Computed properties of ZrTeHI (R3m)

The starting structure is a calculated one from the Alexandria database (agm005189797).

How was it computed?
r2SCAN+D3(BJ): meta-GGA DFT (our DFT code), gave the structure
HSE06+D3(BJ): hybrid DFT (our DFT code), relaxed for itself
rVV10: plane-wave DFT (our DFT code), relaxed for itself

Computing times, on virtual CPUs of a shared AMD EPYC server
Method | k-points | One run
r2SCAN+D3(BJ) (our DFT code) | 8×8×8 | 37 s on 1 CPU
r2SCAN+D3(BJ) (GPAW) | 8×8×8 | not given
rVV10 (our DFT code) | 8×8×8 | 28 s on 1 CPU
r2SCAN+rVV10+SOC (our DFT code) | 8×8×8 | 70 s on 1 CPU
HLE17 (VASP) | 8×8×8 | not given
HISS (our DFT code) | 4×4×4 | 38 s on 1 CPU
HSE06+D3(BJ) (our DFT code) | 4×4×4 | 29 s on 1 CPU
RPA@r2SCAN (VASP) | n/a | not given
One run is the wall time to compute the 4-atom cell from scratch, at fixed geometry with those k-points, plus any analysis of its bands, orbitals and charges, which differs between methods. Semilocal runs correct the energies, forces and stresses of HISS (our DFT code) and HSE06+D3(BJ) (our DFT code) for a coarse k-mesh, and a single run's time leaves them out. The RPA's time for a cell covers about twenty starts of its program, on the primitive cell and several k-meshes, which count as one run.

Spin-orbit coupling is left out of the properties listed below, though the crystal holds I and Te. The formation energy's elemental references include the I2 molecule. HSE06+D3(BJ) (our DFT code): In tests on layered crystals, this functional made a layer's own lattice about 1% too small, and put the layers about 3% too close. The HSE06+D3(BJ) k-mesh is coarse, which can put its gap about 0.05 eV off.

Where are the atoms?
The crystal is trigonal (R3m). Its primitive cell in POSCAR format:
ZrTeHI
1.0
-3.7647 0 0
1.8824 -3.2604 0
1.8824 1.0868 7.4738
H Zr Te I
1 1 1 1
Direct
0.3294 0.6647 0.9941
0.0006 0.0003 0.001
0.8393 0.4197 0.259
0.4818 0.2409 0.7228

What does the calculation predict?
Property | r2SCAN+D3(BJ) | HSE06+D3(BJ) | rVV10
Band gap (eV) | 1.48 | 1.73 | 1.18
Formation energy (eV/atom) | −1.059 | −1.126 | −0.928
Volume per atom (Å³) | 22.93 | 21.13 | 23.52
Bulk modulus (GPa) | 36 | n/a | 38
Harmonic-mean electron mass (m_e) | 0.658 | 0.521 | 0.646
Harmonic-mean hole mass (m_e) | 0.63 | 0.54 | 0.65

In r2SCAN+D3(BJ) the gap is indirect; the valence edge is mainly Te p and Zr d; the conduction edge is mainly Zr d. HLE17 in the program VASP disagrees on the harmonic-mean electron mass, giving 0.916 m_e.

What is known of its stability?
At 0 K, rVV10 finds no imaginary vibration at the zone centre. The RPA's numerical error is about 5 meV per atom in a crystal with a clear gap and 15 in one without, or at times three times that, so it doesn't resolve smaller differences. In RPA@r2SCAN (VASP), at the r2SCAN+D3(BJ) geometry, this crystal's formation energy from the elements is −0.981 eV/atom.